Relaxed structures: MnAlSi

Films of MnAlSi with (110) faces were cut to different thicknesses. Each has the bulk's composition, and bare surfaces. The in-plane lattice was held at the bulk's, and all atoms relaxed.

MnAlSi (I4mm), relaxed in rVV10 (our DFT code):
{"group": "I4mm", "cell": {"a": 3.036, "c": 7.972}, "sites": [["Al", "2a", 0, 0, 0.6738], ["Mn", "2a", 0, 0, 0.0007], ["Si", "2a", 0, 0, 0.3571]]}

MnAlSi (I4mm), relaxed in optPBE-vdW (VASP):
{"group": "I4mm", "cell": {"a": 3.044, "c": 7.98}, "sites": [["Al", "2a", 0, 0, 0.6736], ["Mn", "2a", 0, 0, 0.0001], ["Si", "2a", 0, 0, 0.3579]]}

The (110) surface of MnAlSi (I4mm), 4.2 Å film, spin-polarized, relaxed in PBEsol (VASP):
6
Lattice="4.4994 0.0009 0 -2.0009 3.7411 0 0 0 15.1213" pbc="T T F"
Si 1.054 0.564 6.347
Al 1.231 3.064 6.384
Mn 3.491 1.867 6.711
Mn 2.49 3.737 8.41
Al 2.232 1.194 8.738
Si 0.054 2.434 8.774

The (110) surface of MnAlSi (I4mm), 4.2 Å film, spin-polarized, relaxed in rVV10 (our DFT code):
6
Lattice="4.5275 -0.0131 0 -2.025 3.7861 0 0 0 15.1213" pbc="T T F"
Si 1.069 0.572 6.313
Al 1.222 3.088 6.381
Mn 3.505 1.875 6.703
Mn 2.492 3.768 8.418
Al 2.234 1.195 8.741
Si 0.056 2.465 8.809

The (110) surface of MnAlSi (I4mm), 4.2 Å film, spin-polarized, relaxed in optPBE-vdW (VASP):
6
Lattice="4.5333 -0.0164 0 -2.0304 3.7962 0 0 0 15.1213" pbc="T T F"
Si 1.066 0.57 6.306
Al 1.223 3.095 6.371
Mn 3.51 1.877 6.709
Mn 2.495 3.775 8.412
Al 2.238 1.197 8.75
Si 0.051 2.468 8.815

The (110) surface of MnAlSi (I4mm), 4.2 Å film, spin-polarized, relaxed in r2SCAN (our DFT code):
6
Lattice="4.4939 -0.0009 0 -1.9999 3.7392 0 0 0 15.1213" pbc="T T F"
Si 1.046 0.56 6.292
Al 1.223 3.059 6.412
Mn -0.996 1.872 6.707
Mn 0.004 0.002 8.414
Al 2.223 1.189 8.71
Si 0.046 2.429 8.829

The (110) surface of MnAlSi (I4mm), 6.4 Å film, spin-polarized, relaxed in PBEsol (VASP):
9
Lattice="4.4994 0.0009 0 -2.0009 3.7411 0 0 0 17.2426" pbc="T T F"
Si 1.007 0.539 6.43
Al 1.272 3.086 6.438
Mn 3.497 1.871 6.56
Mn 0.007 0.004 8.621
Al 2.27 1.214 8.621
Si 0 2.406 8.621
Mn 3.497 1.871 10.683
Si 1.007 0.539 10.813
Al 1.272 3.086 10.805

The (110) surface of MnAlSi (I4mm), 6.4 Å film, spin-polarized, relaxed in rVV10 (our DFT code):
9
Lattice="4.5275 -0.0131 0 -2.025 3.7861 0 0 0 17.2426" pbc="T T F"
Si 1.02 0.545 6.384
Al 1.269 3.113 6.424
Mn 3.511 1.878 6.533
Mn 0 0 8.621
Al 2.272 1.215 8.621
Si -0.001 2.434 8.621
Mn 3.511 1.878 10.71
Al 1.269 3.113 10.818
Si 1.02 0.545 10.858

The (110) surface of MnAlSi (I4mm), 6.4 Å film, spin-polarized, relaxed in optPBE-vdW (VASP):
9
Lattice="4.5333 -0.0164 0 -2.0304 3.7962 0 0 0 17.2426" pbc="T T F"
Si 1.019 0.545 6.379
Al 1.27 3.12 6.415
Mn 3.515 1.88 6.525
Mn 0.006 0.003 8.621
Al 2.275 1.217 8.621
Si -0.01 2.436 8.621
Mn 3.515 1.88 10.717
Al 1.27 3.12 10.827
Si 1.019 0.545 10.864

The (110) surface of MnAlSi (I4mm), 6.4 Å film, spin-polarized, relaxed in r2SCAN (our DFT code) (doubtful):
9
Lattice="4.4939 -0.0009 0 -1.9999 3.7392 0 0 0 17.2426" pbc="T T F"
Si 1.021 0.546 6.357
Mn 3.48 1.861 6.44
Al 1.268 3.083 6.469
Mn 0.017 0.009 8.621
Al 2.251 1.204 8.621
Si 0.001 2.405 8.621
Mn 3.48 1.861 10.802
Al 1.268 3.083 10.774
Si 1.021 0.546 10.886

The (110) surface of MnAlSi (I4mm), 8.5 Å film, spin-polarized, relaxed in PBEsol (VASP):
12
Lattice="4.4994 0.0009 0 -2.0009 3.7411 0 0 0 19.3638" pbc="T T F"
Si 1.012 0.541 6.431
Al 1.271 3.086 6.442
Mn 3.494 1.869 6.556
Mn 0.007 0.004 8.608
Al 2.277 1.218 8.632
Si -0.007 2.402 8.624
Si 0.993 0.531 10.74
Al 1.276 3.088 10.732
Mn -0.993 1.874 10.756
Mn 2.494 3.739 12.807
Al 2.272 1.215 12.922
Si 0.011 2.412 12.933

The (110) surface of MnAlSi (I4mm), 8.5 Å film, spin-polarized, relaxed in rVV10 (our DFT code):
12
Lattice="4.5275 -0.0131 0 -2.025 3.7861 0 0 0 19.3638" pbc="T T F"
Si 1.024 0.548 6.373
Al 1.269 3.113 6.412
Mn 3.508 1.876 6.516
Mn 4.527 -0.013 8.596
Al 2.282 1.22 8.618
Si -0.006 2.431 8.613
Al 1.269 3.113 10.746
Si 1.006 0.538 10.751
Mn 3.515 1.88 10.768
Mn 2.495 3.769 12.848
Al 2.281 1.22 12.951
Si 0.012 2.441 12.99

The (110) surface of MnAlSi (I4mm), 8.5 Å film, spin-polarized, relaxed in optPBE-vdW (VASP):
12
Lattice="4.5333 -0.0164 0 -2.0304 3.7962 0 0 0 19.3638" pbc="T T F"
Si 1.023 0.547 6.367
Al 1.269 3.12 6.402
Mn 3.513 1.879 6.506
Mn 0.005 0.003 8.592
Al 2.285 1.222 8.617
Si -0.015 2.433 8.609
Al 1.269 3.12 10.747
Si 1 0.535 10.754
Mn -1.01 1.901 10.772
Mn 2.498 3.777 12.858
Al 2.285 1.222 12.962
Si 0.008 2.445 12.997

The (110) surface of MnAlSi (I4mm), 8.5 Å film, spin-polarized, relaxed in r2SCAN (our DFT code):
12
Lattice="4.4939 -0.0009 0 -1.9999 3.7392 0 0 0 19.3638" pbc="T T F"
Si 1.028 0.55 6.428
Mn 3.483 1.863 6.501
Al 1.269 3.083 6.458
Mn 0.002 0.001 8.604
Al 2.27 1.214 8.637
Si -0.012 2.398 8.625
Si 0.988 0.528 10.739
Al 1.27 3.084 10.726
Mn -0.998 1.871 10.76
Al 2.269 1.214 12.906
Si 0.029 2.42 12.936
Mn 2.483 3.732 12.862

The (110) surface of MnAlSi (I4mm), 10.6 Å film, spin-polarized, relaxed in PBEsol (VASP):
15
Lattice="4.4994 0.0009 0 -2.0009 3.7411 0 0 0 21.4851" pbc="T T F"
Si 1.012 0.541 6.43
Al 1.27 3.085 6.442
Mn 3.494 1.869 6.557
Mn 0.006 0.003 8.609
Al 2.276 1.217 8.63
Si -0.003 2.404 8.624
Si 0.986 0.527 10.743
Mn -0.998 1.872 10.743
Al 1.286 3.093 10.743
Mn 0.006 0.003 12.876
Al 2.276 1.217 12.856
Si -0.003 2.404 12.861
Mn 3.494 1.869 14.928
Al 1.27 3.085 15.043
Si 1.012 0.541 15.055

The (110) surface of MnAlSi (I4mm), 10.6 Å film, spin-polarized, relaxed in rVV10 (our DFT code):
15
Lattice="4.5275 -0.0131 0 -2.025 3.7861 0 0 0 21.4851" pbc="T T F"
Si 1.025 0.548 6.359
Al 1.268 3.113 6.399
Mn 3.507 1.876 6.505
Al 2.28 1.219 8.601
Si -0.001 2.434 8.6
Mn 2.501 3.772 8.584
Si 1.002 0.536 10.743
Mn 3.509 1.877 10.743
Al 1.281 3.12 10.743
Al 2.28 1.219 12.884
Si -0.001 2.434 12.885
Mn 2.501 3.772 12.902
Mn 3.507 1.876 14.98
Si 1.025 0.548 15.126
Al 1.268 3.113 15.087

The (110) surface of MnAlSi (I4mm), 10.6 Å film, spin-polarized, relaxed in optPBE-vdW (VASP):
15
Lattice="4.5333 -0.0164 0 -2.0304 3.7962 0 0 0 21.4851" pbc="T T F"
Si 1.024 0.548 6.351
Al 1.268 3.119 6.385
Mn 3.512 1.878 6.49
Mn 0.004 0.002 8.577
Al 2.283 1.221 8.596
Si -0.01 2.436 8.594
Si 0.996 0.533 10.743
Mn 3.517 1.881 10.743
Al 1.281 3.126 10.743
Mn 0.004 0.002 12.908
Al 2.283 1.221 12.889
Si -0.01 2.436 12.891
Mn 3.512 1.878 14.995
Si 1.024 0.548 15.135
Al 1.268 3.119 15.1

The (110) surface of MnAlSi (I4mm), 10.6 Å film, spin-polarized, relaxed in r2SCAN (our DFT code) (doubtful):
15
Lattice="4.4939 -0.0009 0 -1.9999 3.7392 0 0 0 21.4851" pbc="T T F"
Si 1.029 0.55 6.424
Mn 3.483 1.863 6.493
Al 1.271 3.084 6.456
Mn 0.002 0.001 8.606
Al 2.269 1.213 8.632
Si -0.007 2.401 8.623
Si 0.983 0.526 10.743
Mn 3.491 1.867 10.743
Al 1.282 3.09 10.743
Mn 0.002 0.001 12.879
Al 2.269 1.213 12.853
Si -0.007 2.401 12.862
Mn 3.483 1.863 14.992
Al 1.271 3.084 15.03
Si 1.029 0.55 15.061
